Trigonal ZnIrAs2 from first principles

ZnIrAs2 was built from ZnRuAs2 (R3m; itself made from InP by substitution) by replacing Ru by Ir.

Structure relaxed by PBEsol in the program Quantum ESPRESSO. Relaxed separately: the machine-learned potential MACE-MPA-0.

Computing times, on virtual CPUs of a shared server
Method | k-points | One run
PBEsol (Quantum ESPRESSO) | 11×11×11 | 1.8 min on 6 CPUs
MACE-MPA-0 | n/a | under 1 s on 1 CPU
One run is the wall time to compute the 4-atom cell from scratch, at fixed geometry with those k-points, plus any analysis of its bands, orbitals and charges, which differs between methods.

The density of states is a broadened average over interpolated bands, and can be 20% or more from the value at the Fermi level itself. The Fermi velocity is from interpolated bands, which at times puts it 10 to 20% too low.

Property | PBEsol | MACE-MPA-0
Formation energy (eV/atom) | 0.143 | 0.027
Volume per atom (Å³) | 21.20 | 22.27
Bulk modulus (GPa) | n/a | 55
Density of states at E_F (states/eV per atom) | 0.43 | n/a
Mean Fermi velocity (10⁵ m/s) | 5.7 | n/a

It has no band gap in PBEsol, and the states at the Fermi level are mainly As p and Ir d.

At 0 K, MACE-MPA-0 finds a vibration that is very soft or unstable. In PBEsol it is unstable against its elements.

Trigonal, R3m (No. 160, hexagonal axes), with a = 3.951 Å, c = 18.823 Å
Zn 3a (0, 0, 0.4962)
As 3a (0, 0, 0.1242), 3a (0, 0, 0.6309)
Ir 3a (0, 0, 0.9987)